Relaxed structures: HfTiO4

In HfTiO4, a fraction x of the Hf atoms was replaced by Zr. Every composition used one cell of 12 atoms with 2 of these sites, and the atoms and the lattice relaxed.

HfZrTi2O8 (P2), relaxed in PBE (VASP):
{"group": "P2", "cell": {"a": 5.511, "b": 5.524, "c": 5.818, "beta": 117.96}, "sites": [["Hf", "1d", 0.5, 0.3692, 0.5], ["O", "2e", 0.1932, 0.8857, 0.9015], ["O", "2e", 0.1958, 0.1156, 0.4046], ["O", "2e", 0.2865, 0.6322, 0.5862], ["O", "2e", 0.2877, 0.3659, 0.0906], ["Ti", "1a", 0, 0.1216, 0], ["Ti", "1b", 0, 0.8795, 0.5], ["Zr", "1c", 0.5, 0.631, 0]]}
